Monoclinic Sn2Si5C4Ge3 from first principles

The starting structure is that of SiC (F-43m), with 3/7 of the C replaced by Ge and 2/7 of the Si replaced by Sn in one ordered arrangement.

The DFT code relaxed the cell in PBEsol, with the DFT code's soft PAW datasets, plane waves to 420 eV, Gaussian smearing of 0.1 eV. A copy was also relaxed with the machine-learned potential PET-OMat-S.

Computing times, on virtual CPUs of a shared AMD EPYC server
Method | k-points | One run
PBEsol | 9×9×3 | 2.9 min on 1 CPU
r2SCAN | 9×9×3 | 1.8 min on 1 CPU
HISS | 9×9×3 | 2 min on 8 CPUs
HSE06 | 9×9×3 | 2.1 min on 8 CPUs
PET-OMat-S | n/a | under 1 s on 1 CPU
One run is the wall time to compute the 14-atom cell from scratch, at fixed geometry with those k-points, plus any analysis of its bands, orbitals and charges, which differs between methods.

The formation energy's elemental references include diamond-cubic C. The hardness isn't simulated, but is estimated as 0.151 times the shear modulus, by Teter's empirical rule. In tests on known covalent crystals, that was typically within 20% of the measured hardness, and at times 50% off. It leaves out the hardening of real samples by alloying, dopants and other defects. The density of states is a broadened average over interpolated bands, and can be 20% or more from the value at the Fermi level itself.

data_Sn2Si5C4Ge3
_symmetry_space_group_name_H-M 'Cm'
_symmetry_Int_Tables_number 8
_cell_length_a 11.828
_cell_length_b 3.434
_cell_length_c 10.899
_cell_angle_alpha 90
_cell_angle_beta 95.76
_cell_angle_gamma 90
loop_
_atom_site_label
_atom_site_fract_x
_atom_site_fract_y
_atom_site_fract_z
C1 0.423 0 0.7152
C2 0.854 0 0.4637
C3 0.7195 0 0.8376
C4 0.5566 0 0.2785
Si1 0.5907 0 0.7067
Si2 0.4886 0 0.1179
Si3 0.8758 0 0.7943
Si4 0.3407 0 0.5526
Si5 0.1946 0 0.9211
Ge1 0.0074 0 0.9779
Ge2 0.2938 0 0.1228
Ge3 0.147 0 0.5866
Sn1 0.0183 0 0.3863
Sn2 0.7402 0 0.2889

At 0 K, PBEsol finds no imaginary vibration at the zone centre. In PBEsol it is unstable against its elements.

Method | Formation energy (eV/atom) | Bulk modulus (GPa) | Vickers hardness estimate (GPa) | Density of states within 0.4 eV of E_F (states/eV per atom)
PBEsol | 0.344 | 120 | 9.4 | 0.16
PET-OMat-S | 0.350 | 110 | 9.2 | n/a